Crystal record: KNa2H2F (Amm2)

KNa2H2F was derived from K3H2F (I4/mmm) by replacing 66.7% of the K by Na in an ordered pattern.

The geometry is from r2SCAN (our DFT code, 500 eV cutoff) under symmetry constraints. Single-point runs followed with the hybrid HSE06 (VASP). Values from PBEsol (our DFT code) follow a separate relaxation.

Computing times, on virtual CPUs of a shared AMD EPYC server
Method | k-points | One run
r2SCAN (our DFT code) | 5×5×5 | 54 s on 1 CPU
PBEsol (our DFT code) | 5×5×5 | 42 s on 1 CPU
r2SCAN+D4 (our DFT code) | 5×5×5 | 28 s on 1 CPU
MS0 (VASP) | 5×5×5 | not given
DD-r2SCANH (our DFT code) | 3×3×3 | 78 s on 1 CPU
HSE06 (VASP) | 3×3×3 | not given
HSE06+BSE (VASP) | 4×4×4 | not given
One run is the wall time to compute the 12-atom cell from scratch, at fixed geometry with those k-points, plus any analysis of its bands, orbitals and charges, which differs between methods. One run of DD-r2SCANH (our DFT code) leaves out the run for its permittivity. Semilocal runs correct the energies, forces and stresses of HSE06 (VASP) for a coarse k-mesh, and a single run's time leaves them out. The time of a method with +BSE in its name includes its semilocal bands and screening, but not the run whose gap it borrows.

The HSE06 k-mesh is coarse, which can put its gap about 0.05 eV off.

data_KNa2H2F
_symmetry_space_group_name_H-M 'Amm2'
_symmetry_Int_Tables_number 38
_cell_length_a 5.069
_cell_length_b 5.108
_cell_length_c 14.816
_cell_angle_alpha 90
_cell_angle_beta 90
_cell_angle_gamma 90
loop_
_atom_site_label
_atom_site_fract_x
_atom_site_fract_y
_atom_site_fract_z
H1 0 0 0.8417
H2 0.5 0 0.3192
H3 0.5 0 0.6786
H4 0 0 0.1531
F1 0 0 0.5118
F2 0.5 0 0.9971
Na1 0 0 0.0021
K1 0.5 0 0.5007
Na2 0 0 0.6651
Na3 0.5 0 0.1612
Na4 0.5 0 0.8348
K2 0 0 0.3345

Property | r2SCAN | HSE06 | PBEsol
Band gap (eV) | 4.07 | 4.68 | 3.40
Formation energy (eV/atom) | −1.120 | n/a | −1.004
Volume per atom (Å³) | 15.99 | n/a | 15.89
Bulk modulus (GPa) | n/a | n/a | 25

In r2SCAN the gap is indirect; the valence edge is mainly H s; the conduction edge is mainly Na s. The hybrid DD-r2SCANH in our DFT code disagrees on the band gap, giving 6.71 eV. Excitons were added by the Bethe-Salpeter equation (HSE06+BSE, in VASP), on PBEsol bands moved rigidly to the gap of HSE06. A supercell's folded zone can make an indirect gap and its exciton count as direct. In tests, such excitons' binding energies lay up to 35% above those of published calculations. The ions are held still. In a polar crystal their screening weakens the real binding, at times severalfold if it is well under 1 eV. The equation's k-mesh and limited bands can put its refractive index 5% off, or 10% near the absorption edge. HSE06's gap is often 1 to 3 eV too narrow in a wide-gap crystal, and about 1 eV in a thin film, which puts the excitons too low by as much, and an index up to 15% too high. In HSE06+BSE, the lowest direct exciton's binding energy is 1.29 eV, the lowest bright exciton's energy is 3.88 eV and the mean refractive index at 589 nm is 1.88. The binding energy counts from the smallest direct gap, and that exciton is bright.

At 0 K, r2SCAN finds it unstable, with imaginary vibration at the zone centre (down to 35i cm⁻¹), though PBEsol finds no imaginary vibration at the zone centre. Its r2SCAN energy of mixing from K3H2F and Na3H2F in the I4/mmm structure is +45 meV/atom.